Relaxed structures: Sc3NiC4

In Sc3NiC4, every Ni atom was replaced by Fe, Co or Ru. Each began in the structure of Sc3NiC4, and the atoms and the lattice relaxed within its symmetry.

Sc3NiC4 (Immm), relaxed in PBE (Quantum ESPRESSO):
{"group": "Immm", "cell": {"a": 3.446, "b": 4.372, "c": 11.895}, "sites": [["C", "8l", 0, 0.3335, 0.1241], ["Ni", "2a", 0, 0, 0], ["Sc", "2c", 0, 0, 0.5], ["Sc", "4j", 0, 0.5, 0.3126]]}

Sc3NiC4 (Immm), relaxed in LDA (SIESTA):
{"group": "Immm", "cell": {"a": 3.379, "b": 4.305, "c": 11.655}, "sites": [["C", "8l", 0, 0.3298, 0.1233], ["Ni", "2a", 0, 0, 0], ["Sc", "2c", 0, 0, 0.5], ["Sc", "4j", 0, 0.5, 0.3118]]}

Sc3FeC4 (Immm), spin-polarized, relaxed in PBE (Quantum ESPRESSO):
{"group": "Immm", "cell": {"a": 3.391, "b": 4.346, "c": 12.081}, "sites": [["C", "8l", 0, 0.3336, 0.1237], ["Fe", "2a", 0, 0, 0], ["Sc", "2c", 0, 0, 0.5], ["Sc", "4j", 0, 0.5, 0.3112]]}

Sc3FeC4 (Immm), spin-polarized, relaxed in LDA (SIESTA):
{"group": "Immm", "cell": {"a": 3.332, "b": 4.284, "c": 11.822}, "sites": [["C", "8l", 0, 0.3298, 0.1232], ["Fe", "2a", 0, 0, 0], ["Sc", "2c", 0, 0, 0.5], ["Sc", "4j", 0, 0.5, 0.3106]]}

Sc3CoC4 (Immm), relaxed in PBE (Quantum ESPRESSO):
{"group": "Immm", "cell": {"a": 3.431, "b": 4.332, "c": 11.956}, "sites": [["C", "8l", 0, 0.3324, 0.1232], ["Co", "2a", 0, 0, 0], ["Sc", "2c", 0, 0, 0.5], ["Sc", "4j", 0, 0.5, 0.3119]]}

Sc3CoC4 (Immm), relaxed in LDA (SIESTA):
{"group": "Immm", "cell": {"a": 3.362, "b": 4.276, "c": 11.722}, "sites": [["C", "8l", 0, 0.3292, 0.1229], ["Co", "2a", 0, 0, 0], ["Sc", "2c", 0, 0, 0.5], ["Sc", "4j", 0, 0.5, 0.3113]]}

Sc3RuC4 (Immm), relaxed in PBE (Quantum ESPRESSO):
{"group": "Immm", "cell": {"a": 3.323, "b": 4.498, "c": 12.396}, "sites": [["C", "8l", 0, 0.3409, 0.1288], ["Ru", "2a", 0, 0, 0], ["Sc", "2c", 0, 0, 0.5], ["Sc", "4j", 0, 0.5, 0.3104]]}

Sc3RuC4 (Immm), relaxed in r2SCAN (GPAW):
{"group": "Immm", "cell": {"a": 3.32, "b": 4.491, "c": 12.372}, "sites": [["C", "8l", 0, 0.3413, 0.1294], ["Ru", "2a", 0, 0, 0], ["Sc", "2c", 0, 0, 0.5], ["Sc", "4j", 0, 0.5, 0.3104]]}

Sc3RuC4 (Immm), relaxed in LDA (SIESTA):
{"group": "Immm", "cell": {"a": 3.25, "b": 4.455, "c": 12.164}, "sites": [["C", "8l", 0, 0.3382, 0.1286], ["Ru", "2a", 0, 0, 0], ["Sc", "2c", 0, 0, 0.5], ["Sc", "4j", 0, 0.5, 0.3094]]}
